Relaxed structures: SnGe15

The amount of In in SnGe15 was varied, by putting it in place of one Ge atom (site 1 of 6) in cells of 32 and 16 atoms. In each cell the atoms and the lattice relaxed.

SnGe15 (P-42m), relaxed in r2SCAN (our DFT code):
{"group": "P-42m", "cell": {"a": 5.734, "c": 11.466}, "sites": [["Ge", "1a", 0, 0, 0], ["Ge", "1c", 0, 0, 0.5], ["Ge", "1d", 0.5, 0.5, 0], ["Ge", "4m", 0, 0.5, 0.246], ["Ge", "4n", 0.2396, 0.2396, 0.6314], ["Ge", "4n", 0.252, 0.252, 0.1229], ["Sn", "1b", 0.5, 0.5, 0.5]]}

SnGe15 (P-42m), relaxed in PBEsol (our DFT code):
{"group": "P-42m", "cell": {"a": 5.733, "c": 11.465}, "sites": [["Ge", "1a", 0, 0, 0], ["Ge", "1c", 0, 0, 0.5], ["Ge", "1d", 0.5, 0.5, 0], ["Ge", "4m", 0, 0.5, 0.2459], ["Ge", "4n", 0.2396, 0.2396, 0.6315], ["Ge", "4n", 0.252, 0.252, 0.1229], ["Sn", "1b", 0.5, 0.5, 0.5]]}

SnGe15 (P-42m), relaxed in HSE06 (our DFT code):
{"group": "P-42m", "cell": {"a": 5.742, "c": 11.482}, "sites": [["Ge", "1a", 0, 0, 0], ["Ge", "1c", 0, 0, 0.5], ["Ge", "1d", 0.5, 0.5, 0], ["Ge", "4m", 0, 0.5, 0.2461], ["Ge", "4n", 0.2399, 0.2399, 0.6312], ["Ge", "4n", 0.2519, 0.2519, 0.123], ["Sn", "1b", 0.5, 0.5, 0.5]]}

SnGe15 (P-42m), relaxed in LDA (CP2K):
{"group": "P-42m", "cell": {"a": 5.647, "c": 11.291}, "sites": [["Ge", "1a", 0, 0, 0], ["Ge", "1c", 0, 0, 0.5], ["Ge", "1d", 0.5, 0.5, 0], ["Ge", "4m", 0, 0.5, 0.2461], ["Ge", "4n", 0.24, 0.24, 0.6311], ["Ge", "4n", 0.252, 0.252, 0.123], ["Sn", "1b", 0.5, 0.5, 0.5]]}

In substituting for Ge (site 1 of 6) in SnGe15 (P-42m), 3.33% In, relaxed in r2SCAN (our DFT code):
32
Lattice="-5.7285 5.7285 -0.01 -5.7545 -5.7545 0 5.7515 0.003 11.6008" pbc="T T T"
Ge -2.89 -2.865 0.026
Ge -5.731 -0.024 0.031
Ge -4.346 -4.313 1.396
Ge -7.211 -1.495 1.398
Ge -1.441 -1.409 1.396
Ge -4.26 1.457 1.398
Ge -8.676 -0.063 2.759
Ge -5.692 2.922 2.759
Ge -5.759 -2.886 2.854
Ge -2.869 0.004 2.854
In -7.083 1.329 4.236
Ge -4.357 4.357 4.236
Ge -4.366 -1.389 4.275
Ge -1.372 1.372 4.271
Ge 0.002 -0.002 5.78
Sn -2.867 2.867 5.775
Sn -2.907 -2.847 5.883
Ge -5.687 -0.068 5.926
Ge -1.371 -1.352 7.34
Ge 1.352 1.371 7.34
Ge -4.3 1.355 7.352
Ge -1.355 4.3 7.352
Ge 0.018 -2.865 8.726
Ge 2.865 -0.018 8.726
Ge -2.828 0.008 8.799
Ge -0.008 2.828 8.799
Ge -1.449 -4.306 10.096
Ge -4.288 -1.466 10.167
Ge 1.451 -1.451 10.181
Ge -1.428 1.428 10.247
Ge -0.034 -5.721 11.542
Ge -2.842 -2.912 11.541

In substituting for Ge (site 1 of 6) in SnGe15 (P-42m), 3.33% In, relaxed in PBEsol (our DFT code):
32
Lattice="-5.7265 5.7265 -0.0101 -5.7514 -5.7514 0 5.7491 0.0023 11.5943" pbc="T T T"
Ge -2.89 -2.862 0.027
Ge -5.727 -0.025 0.035
Ge -4.346 -4.31 1.396
Ge -7.208 -1.494 1.399
Ge -1.442 -1.406 1.396
Ge -4.257 1.457 1.399
Ge -8.671 -0.059 2.759
Ge -5.692 2.92 2.759
Ge -5.756 -2.883 2.854
Ge -2.869 0.005 2.854
In -7.078 1.327 4.236
Ge -4.356 4.356 4.234
Ge -4.365 -1.386 4.272
Ge -1.371 1.371 4.268
Ge 0.002 -0.002 5.776
Sn -2.866 2.866 5.77
Sn -2.904 -2.847 5.877
Ge -5.684 -0.068 5.922
Ge -1.37 -1.35 7.335
Ge -4.295 1.354 7.348
Ge 1.35 1.37 7.335
Ge -1.354 4.295 7.348
Ge 0.02 -2.862 8.718
Ge 2.862 -0.02 8.718
Ge -2.825 0.008 8.796
Ge -0.008 2.825 8.796
Ge -1.447 -4.304 10.084
Ge -4.287 -1.465 10.162
Ge 1.45 -1.45 10.174
Ge -1.427 1.427 10.246
Ge -0.034 -5.718 11.534
Ge -2.84 -2.912 11.532

In substituting for Ge (site 1 of 6) in SnGe15 (P-42m), 3.33% In, relaxed in HSE06 (our DFT code):
32
Lattice="-5.7361 5.7361 -0.0102 -5.762 -5.762 0 5.7592 0.0028 11.6251" pbc="T T T"
Ge -2.894 -2.868 0.025
Ge -5.738 -0.024 0.03
Ge -4.353 -4.319 1.399
Ge -7.22 -1.497 1.401
Ge -1.443 -1.41 1.399
Ge -4.265 1.458 1.401
Ge -8.688 -0.063 2.764
Ge -5.699 2.926 2.764
Ge -5.767 -2.89 2.861
Ge -2.872 0.005 2.861
In -7.094 1.332 4.245
Ge -4.361 4.361 4.25
Ge -4.371 -1.391 4.282
Ge -1.376 1.376 4.282
Ge 0.002 -0.002 5.792
Sn -2.87 2.87 5.788
Sn -2.913 -2.849 5.899
Ge -5.694 -0.068 5.94
Ge -1.373 -1.354 7.355
Ge -4.304 1.359 7.367
Ge 1.354 1.373 7.355
Ge -1.359 4.304 7.367
Ge 0.018 -2.869 8.743
Ge 2.869 -0.018 8.743
Ge -2.832 0.007 8.817
Ge -0.007 2.832 8.817
Ge -1.45 -4.312 10.116
Ge -4.294 -1.468 10.188
Ge 1.452 -1.452 10.201
Ge -1.43 1.43 10.268
Ge -0.033 -5.729 11.566
Ge -2.846 -2.916 11.565

In substituting for Ge (site 1 of 6) in SnGe15 (P-42m), 3.33% In, relaxed in LDA (CP2K):
32
Lattice="-5.642 5.642 -0.0091 -5.6697 -5.6697 0 5.6649 0.0048 11.418" pbc="T T T"
Ge -2.848 -2.822 0.027
Ge -5.644 -0.025 0.034
Ge -4.284 -4.248 1.375
Ge -7.104 -1.475 1.378
Ge -1.421 -1.386 1.375
Ge -4.194 1.434 1.378
Ge -8.548 -0.064 2.718
Ge -5.605 2.879 2.718
Ge -5.674 -2.843 2.813
Ge -2.826 0.004 2.813
Ge -4.3 -1.369 4.211
In -6.979 1.309 4.173
Ge -1.354 1.354 4.207
Ge -4.289 4.289 4.174
Ge 0.001 -0.001 5.69
Sn -2.823 2.823 5.684
Sn -2.865 -2.805 5.791
Ge -5.601 -0.069 5.836
Ge -1.354 -1.332 7.22
Ge -4.232 1.337 7.234
Ge 1.332 1.354 7.22
Ge -1.337 4.232 7.234
Ge 0.017 -2.82 8.585
Ge 2.82 -0.017 8.585
Ge -2.785 0.009 8.661
Ge -0.009 2.785 8.661
Ge -1.428 -4.241 9.931
Ge -4.226 -1.444 10.006
Ge 1.427 -1.427 10.019
Ge -1.407 1.407 10.088
Ge -0.036 -5.633 11.359
Ge -2.799 -2.871 11.358

In substituting for Ge (site 1 of 6) in SnGe15 (P-42m), 6.67% In, relaxed in r2SCAN (our DFT code):
16
Lattice="5.7524 0.0614 0.0137 0.0614 5.7524 -0.0137 0.0273 -0.0273 11.7278" pbc="T T T"
Ge 1.454 1.478 1.382
Ge 4.336 4.36 1.382
Ge 0.056 2.937 2.803
Ge 2.876 5.758 2.803
Ge 1.426 4.388 4.246
In 4.432 1.382 4.274
Sn 2.868 2.946 5.946
Ge 0.127 5.687 5.99
Ge 1.439 1.366 7.458
Ge 4.448 4.375 7.458
Ge 2.92 0.013 8.899
Ge 5.801 2.893 8.899
Ge 4.349 1.464 10.293
Ge 1.519 4.295 10.283
Ge 5.761 0.053 11.728
Ge 2.944 2.869 11.706

In substituting for Ge (site 1 of 6) in SnGe15 (P-42m), 6.67% In, relaxed in PBEsol (our DFT code):
16
Lattice="5.7501 0.0513 0.0144 0.0513 5.7501 -0.0144 0.0288 -0.0288 11.7038" pbc="T T T"
Ge 1.448 1.477 1.384
Ge 4.324 4.353 1.384
Ge 0.048 2.938 2.8
Ge 2.863 5.753 2.8
In 4.431 1.37 4.276
Ge 1.417 4.385 4.25
Sn 2.866 2.936 5.921
Ge 0.116 5.685 5.969
Ge 1.44 1.362 7.44
Ge 4.44 4.361 7.44
Ge 2.921 0.004 8.876
Ge 0.047 2.829 8.861
Ge 4.348 1.454 10.272
Ge 1.511 4.29 10.261
Ge 5.761 0.041 11.705
Ge 2.939 2.862 11.68

In substituting for Ge (site 1 of 6) in SnGe15 (P-42m), 6.67% In, relaxed in HSE06 (our DFT code):
16
Lattice="5.7528 0.0772 0.0126 0.0772 5.7528 -0.0126 0.0247 -0.0247 11.7772" pbc="T T T"
Ge 1.459 1.482 1.381
Ge 4.348 4.371 1.381
Ge 0.062 2.934 2.813
Ge 2.896 5.768 2.813
Ge 1.436 4.394 4.246
In 4.436 1.394 4.281
Sn 2.869 2.961 5.983
Ge 0.145 5.685 6.029
Ge 1.442 1.375 7.493
Ge 4.456 4.388 7.493
Ge 2.919 0.024 8.942
Ge 5.806 2.911 8.942
Ge 4.352 1.478 10.336
Ge 1.528 4.302 10.326
Ge 5.759 0.071 11.779
Ge 2.95 2.88 11.757

In substituting for Ge (site 1 of 6) in SnGe15 (P-42m), 6.67% In, relaxed in LDA (CP2K):
16
Lattice="5.6686 0.0501 0.0123 0.0501 5.6686 -0.0123 0.0244 -0.0244 11.5381" pbc="T T T"
Ge 1.43 1.455 1.363
Ge 4.264 4.289 1.363
Ge 0.053 2.897 2.759
Ge 2.821 5.666 2.759
In 4.361 1.357 4.216
Ge 1.398 4.32 4.195
Sn 2.824 2.894 5.844
Ge 0.113 5.606 5.89
Ge 1.415 1.349 7.334
Ge 4.37 4.303 7.334
Ge 2.876 0.01 8.749
Ge 5.708 2.843 8.749
Ge 4.281 1.438 10.125
Ge 1.485 4.233 10.117
Ge 5.674 0.045 11.535
Ge 2.895 2.824 11.514
